Relaxed structures: Si

In pure Si, every Si atom was replaced by C, Ge or Sn. Each began in the structure of Si, and the atoms and the lattice relaxed within its symmetry.

C (Fd-3m), relaxed in WC (Quantum ESPRESSO):
{"group": "Fd-3m", "origin": 2, "cell": {"a": 3.563}, "sites": [["C", "8a", 0.125, 0.125, 0.125]]}

C (Fd-3m), relaxed in MS2 (GPAW):
{"group": "Fd-3m", "origin": 2, "cell": {"a": 3.551}, "sites": [["C", "8a", 0.125, 0.125, 0.125]]}
